Relaxed structures: HfTaVC2

One point defect at a time was put into HfTaVC2: Hf vacancy; Ta-on-Hf antisite. The perfect cell has 35 atoms. Its lattice was held, and the atoms relaxed.

A neutral Hf vacancy in HfTaVC2 (R3m), 35-atom cell, relaxed in r2SCAN:
{"group": "R3", "cell": {"a": 8.278, "c": 22.09}, "sites": [["C", "3a", 0, 0, 0.0428], ["C", "3a", 0, 0, 0.8154], ["C", "9b", 0.0467, 0.8115, 0.7107], ["C", "9b", 0.0472, 0.8064, 0.4821], ["C", "9b", 0.1408, 0.4286, 0.0423], ["C", "9b", 0.1426, 0.4297, 0.8173], ["Hf", "9b", 0.0479, 0.805, 0.3201], ["Hf", "9b", 0.1441, 0.4237, 0.6532], ["Ta", "3a", 0, 0, 0.2049], ["Ta", "9b", 0.0476, 0.8099, 0.8683], ["Ta", "9b", 0.1438, 0.4314, 0.1996], ["V", "3a", 0, 0, 0.4284], ["V", "9b", 0.0504, 0.815, 0.0976], ["V", "9b", 0.1522, 0.4373, 0.4277]]}

A neutral Hf vacancy in HfTaVC2 (R3m), 35-atom cell, relaxed in PBEsol:
{"group": "R3", "cell": {"a": 8.222, "c": 21.942}, "sites": [["C", "3a", 0, 0, 0.2437], ["C", "3a", 0, 0, 0.4713], ["C", "9b", 0.0465, 0.8125, 0.1391], ["C", "9b", 0.0472, 0.807, 0.9105], ["C", "9b", 0.1414, 0.4284, 0.4713], ["C", "9b", 0.1425, 0.4295, 0.2452], ["Hf", "9b", 0.0487, 0.8051, 0.7486], ["Hf", "9b", 0.1437, 0.4233, 0.0817], ["Ta", "3a", 0, 0, 0.6329], ["Ta", "9b", 0.0476, 0.81, 0.2968], ["Ta", "9b", 0.1433, 0.4304, 0.6287], ["V", "3a", 0, 0, 0.8573], ["V", "9b", 0.0498, 0.8142, 0.526], ["V", "9b", 0.1498, 0.4356, 0.8568]]}

A neutral Hf vacancy in HfTaVC2 (R3m), 35-atom cell, relaxed in r2SCAN+D3(BJ)-ATM:
{"group": "R3", "cell": {"a": 8.255, "c": 22.039}, "sites": [["C", "3a", 0, 0, 0.1847], ["C", "3a", 0, 0, 0.9573], ["C", "9b", 0.0457, 0.2381, 0.6244], ["C", "9b", 0.0461, 0.2369, 0.8495], ["C", "9b", 0.1398, 0.714, 0.1846], ["C", "9b", 0.1451, 0.7133, 0.9561], ["Hf", "9b", 0.0538, 0.2431, 0.0137], ["Hf", "9b", 0.1383, 0.7148, 0.3468], ["Ta", "3a", 0, 0, 0.7949], ["Ta", "9b", 0.0459, 0.2351, 0.4668], ["Ta", "9b", 0.1433, 0.7143, 0.7982], ["V", "3a", 0, 0, 0.5716], ["V", "9b", 0.0483, 0.2297, 0.2389], ["V", "9b", 0.1482, 0.717, 0.5691]]}

A neutral Ta-on-Hf antisite in HfTaVC2 (R3m), 35-atom cell, relaxed in r2SCAN:
{"group": "R3", "cell": {"a": 8.278, "c": 22.09}, "sites": [["C", "3a", 0, 0, 0.0429], ["C", "3a", 0, 0, 0.8166], ["C", "9b", 0.047, 0.8124, 0.7087], ["C", "9b", 0.0476, 0.8096, 0.4836], ["C", "9b", 0.1418, 0.429, 0.8164], ["C", "9b", 0.1432, 0.4286, 0.043], ["Hf", "9b", 0.0478, 0.8094, 0.3185], ["Hf", "9b", 0.1425, 0.428, 0.6518], ["Ta", "3a", 0, 0, 0.2018], ["Ta", "3a", 0, 0, 0.6553], ["Ta", "9b", 0.0494, 0.811, 0.8681], ["Ta", "9b", 0.1445, 0.4303, 0.2028], ["V", "3a", 0, 0, 0.4296], ["V", "9b", 0.0475, 0.8092, 0.0958], ["V", "9b", 0.1423, 0.4276, 0.4292]]}

A neutral Ta-on-Hf antisite in HfTaVC2 (R3m), 35-atom cell, relaxed in PBEsol:
{"group": "R3", "cell": {"a": 8.222, "c": 21.942}, "sites": [["C", "3a", 0, 0, 0.2447], ["C", "3a", 0, 0, 0.4717], ["C", "9b", 0.0471, 0.8121, 0.1376], ["C", "9b", 0.0476, 0.8096, 0.9118], ["C", "9b", 0.1418, 0.429, 0.2447], ["C", "9b", 0.1433, 0.4287, 0.4718], ["Hf", "9b", 0.0479, 0.8094, 0.7471], ["Hf", "9b", 0.1425, 0.428, 0.0805], ["Ta", "3a", 0, 0, 0.0838], ["Ta", "3a", 0, 0, 0.6303], ["Ta", "9b", 0.0494, 0.8111, 0.2967], ["Ta", "9b", 0.1444, 0.4304, 0.6313], ["V", "3a", 0, 0, 0.8582], ["V", "9b", 0.0472, 0.8088, 0.5244], ["V", "9b", 0.1424, 0.4277, 0.8579]]}

A neutral Ta-on-Hf antisite in HfTaVC2 (R3m), 35-atom cell, relaxed in r2SCAN+D3(BJ)-ATM:
{"group": "R3", "cell": {"a": 8.255, "c": 22.039}, "sites": [["C", "3a", 0, 0, 0.1835], ["C", "3a", 0, 0, 0.957], ["C", "9b", 0.0461, 0.2376, 0.8503], ["C", "9b", 0.0479, 0.238, 0.6236], ["C", "9b", 0.143, 0.7143, 0.1831], ["C", "9b", 0.1457, 0.7137, 0.9579], ["Hf", "9b", 0.0478, 0.2386, 0.015], ["Hf", "9b", 0.1427, 0.7144, 0.3483], ["Ta", "3a", 0, 0, 0.345], ["Ta", "3a", 0, 0, 0.798], ["Ta", "9b", 0.0474, 0.2363, 0.4637], ["Ta", "9b", 0.1444, 0.7161, 0.7983], ["V", "3a", 0, 0, 0.5703], ["V", "9b", 0.048, 0.239, 0.2374], ["V", "9b", 0.1425, 0.7141, 0.5709]]}
